Relaxed structures: Y3Al4Ge2

In Y3Al4Ge2, one Ge atom in 6 was replaced by Ga, As or Sb. All runs used one cell of 27 atoms, in which the atoms and the lattice relaxed.

Y3Al4Ge2 (P31m), relaxed in r2SCAN:
{"group": "P31m", "cell": {"a": 7.105, "c": 4.173}, "sites": [["Al", "1a", 0, 0, 0.9997], ["Al", "3c", 0, 0.244, 0.5], ["Ge", "2b", "1/3", "2/3", 0.5001], ["Y", "3c", 0, 0.5977, 0]]}

Y3Al4Ge2 (P31m), relaxed in PBEsol:
{"group": "P31m", "cell": {"a": 7.066, "c": 4.125}, "sites": [["Al", "1a", 0, 0, 0.0003], ["Al", "3c", 0, 0.7519, 0.5], ["Ge", "2b", "1/3", "2/3", 0.4999], ["Y", "3c", 0, 0.4012, 0]]}

Y3Al4Ge2 (P31m), relaxed in HSE06:
{"group": "P31m", "cell": {"a": 7.109, "c": 4.162}, "sites": [["Al", "1a", 0, 0, 0.0002], ["Al", "3c", 0, 0.7534, 0.4999], ["Ge", "2b", "1/3", "2/3", 0.5], ["Y", "3c", 0, 0.4004, 0]]}

Ga substituting for Ge in Y3Al4Ge2 (P31m), 1 in 6, relaxed in r2SCAN:
{"group": "R3", "cell": {"a": 12.304, "c": 12.554}, "sites": [["Al", "9b", 0.0003, 0.6673, 0.6666], ["Al", "9b", 0.1612, 0.7478, 0.1663], ["Al", "9b", 0.1614, 0.7479, 0.8337], ["Al", "9b", 0.1649, 0.7459, 0.5002], ["Ga", "3a", 0, 0, 0.8332], ["Ge", "3a", 0, 0, 0.1671], ["Ge", "3a", 0, 0, 0.4996], ["Ge", "9b", 0.0003, 0.3335, 0.8333], ["Y", "9b", 0.0633, 0.1985, 0.666], ["Y", "9b", 0.0638, 0.1986, 0.0007], ["Y", "9b", 0.0642, 0.1986, 0.3334]]}

Ga substituting for Ge in Y3Al4Ge2 (P31m), 1 in 6, relaxed in PBEsol:
{"group": "R3", "cell": {"a": 12.235, "c": 12.413}, "sites": [["Al", "9b", 0.0002, 0.6672, 0.6666], ["Al", "9b", 0.1641, 0.7493, 0.1663], ["Al", "9b", 0.1642, 0.7492, 0.8337], ["Al", "9b", 0.1673, 0.7475, 0.5002], ["Ga", "3a", 0, 0, 0.8331], ["Ge", "3a", 0, 0, 0.1668], ["Ge", "3a", 0, 0, 0.4997], ["Ge", "9b", 0.0002, 0.3334, 0.8333], ["Y", "9b", 0.0642, 0.1992, 0.6661], ["Y", "9b", 0.0646, 0.1992, 0.0006], ["Y", "9b", 0.0649, 0.1989, 0.3333]]}

Ga substituting for Ge in Y3Al4Ge2 (P31m), 1 in 6, relaxed in HSE06:
{"group": "R3", "cell": {"a": 12.312, "c": 12.531}, "sites": [["Al", "9b", 0.0002, 0.6672, 0.6666], ["Al", "9b", 0.1628, 0.7486, 0.8337], ["Al", "9b", 0.1628, 0.7487, 0.1662], ["Al", "9b", 0.1663, 0.7468, 0.5002], ["Ga", "3a", 0, 0, 0.8333], ["Ge", "3a", 0, 0, 0.167], ["Ge", "3a", 0, 0, 0.4996], ["Ge", "9b", 0.0003, 0.3334, 0.8333], ["Y", "9b", 0.0643, 0.1992, 0.6659], ["Y", "9b", 0.0649, 0.1993, 0.0008], ["Y", "9b", 0.0652, 0.199, 0.3333]]}

As substituting for Ge in Y3Al4Ge2 (P31m), 1 in 6, relaxed in r2SCAN:
{"group": "R3", "cell": {"a": 12.329, "c": 12.46}, "sites": [["Al", "9b", 0, 0.6677, 0.6666], ["Al", "9b", 0.1589, 0.7517, 0.8335], ["Al", "9b", 0.164, 0.7477, 0.1661], ["Al", "9b", 0.1648, 0.7485, 0.5004], ["As", "3a", 0, 0, 0.1666], ["Ge", "3a", 0, 0, 0.4989], ["Ge", "3a", 0, 0, 0.8344], ["Ge", "9b", 0.0004, 0.3334, 0.5], ["Y", "9b", 0.0655, 0.1992, 0.6663], ["Y", "9b", 0.0666, 0.1999, 0.3319], ["Y", "9b", 0.0667, 0.1997, 0.0017]]}

As substituting for Ge in Y3Al4Ge2 (P31m), 1 in 6, relaxed in PBEsol:
{"group": "R3", "cell": {"a": 12.264, "c": 12.314}, "sites": [["Al", "9b", 0.0013, 0.6671, 0.9999], ["Al", "9b", 0.162, 0.7524, 0.5], ["Al", "9b", 0.1666, 0.7492, 0.8328], ["Al", "9b", 0.167, 0.7497, 0.1672], ["As", "3a", 0, 0, 0.8333], ["Ge", "3a", 0, 0, 0.1659], ["Ge", "3a", 0, 0, 0.5009], ["Ge", "9b", 0.0001, 0.3338, 0.8334], ["Y", "9b", 0.0661, 0.1996, 0.3331], ["Y", "9b", 0.0669, 0.1999, 0.9986], ["Y", "9b", 0.0674, 0.1999, 0.6683]]}

As substituting for Ge in Y3Al4Ge2 (P31m), 1 in 6, relaxed in HSE06:
{"group": "R3", "cell": {"a": 12.334, "c": 12.424}, "sites": [["Al", "9b", 0, 0.6678, 0.3332], ["Al", "9b", 0.1609, 0.7525, 0.5001], ["Al", "9b", 0.1661, 0.7487, 0.8327], ["Al", "9b", 0.1666, 0.7494, 0.1671], ["As", "3a", 0, 0, 0.8334], ["Ge", "3a", 0, 0, 0.1657], ["Ge", "3a", 0, 0, 0.5011], ["Ge", "9b", 0, 0.3338, 0.8334], ["Y", "9b", 0.0668, 0.1999, 0.3331], ["Y", "9b", 0.068, 0.2004, 0.9985], ["Y", "9b", 0.0681, 0.2003, 0.6685]]}

Sb substituting for Ge in Y3Al4Ge2 (P31m), 1 in 6, relaxed in r2SCAN:
{"group": "R3", "cell": {"a": 12.4, "c": 12.546}, "sites": [["Al", "9b", 0.0022, 0.6667, 0.333], ["Al", "9b", 0.1561, 0.7522, 0.833], ["Al", "9b", 0.1636, 0.7478, 0.1658], ["Al", "9b", 0.1657, 0.7493, 0.5009], ["Ge", "3a", 0, 0, 0.4994], ["Ge", "3a", 0, 0, 0.8342], ["Ge", "9b", 0.0009, 0.3341, 0.8335], ["Sb", "3a", 0, 0, 0.167], ["Y", "9b", 0.0652, 0.1988, 0.6662], ["Y", "9b", 0.0683, 0.2042, 0.3365], ["Y", "9b", 0.069, 0.2042, 0.9977]]}

Sb substituting for Ge in Y3Al4Ge2 (P31m), 1 in 6, relaxed in PBEsol:
{"group": "R3", "cell": {"a": 12.331, "c": 12.396}, "sites": [["Al", "9b", 0.0022, 0.6668, 0.333], ["Al", "9b", 0.1589, 0.7537, 0.8329], ["Al", "9b", 0.1663, 0.7491, 0.1657], ["Al", "9b", 0.1681, 0.7505, 0.5009], ["Ge", "3a", 0, 0, 0.4993], ["Ge", "3a", 0, 0, 0.8343], ["Ge", "9b", 0.0001, 0.3327, 0.1668], ["Sb", "3a", 0, 0, 0.167], ["Y", "9b", 0.0657, 0.199, 0.6662], ["Y", "9b", 0.0688, 0.2044, 0.3363], ["Y", "9b", 0.0694, 0.2043, 0.9979]]}

Sb substituting for Ge in Y3Al4Ge2 (P31m), 1 in 6, relaxed in HSE06:
{"group": "R3", "cell": {"a": 12.404, "c": 12.511}, "sites": [["Al", "9b", 0.0023, 0.6669, 0.3329], ["Al", "9b", 0.1578, 0.7532, 0.8328], ["Al", "9b", 0.1659, 0.7489, 0.1657], ["Al", "9b", 0.1677, 0.7503, 0.5009], ["Ge", "3a", 0, 0, 0.4995], ["Ge", "3a", 0, 0, 0.8343], ["Ge", "9b", 0.0008, 0.334, 0.8336], ["Sb", "3a", 0, 0, 0.167], ["Y", "9b", 0.0666, 0.1995, 0.6663], ["Y", "9b", 0.0696, 0.2047, 0.3363], ["Y", "9b", 0.0705, 0.2047, 0.998]]}
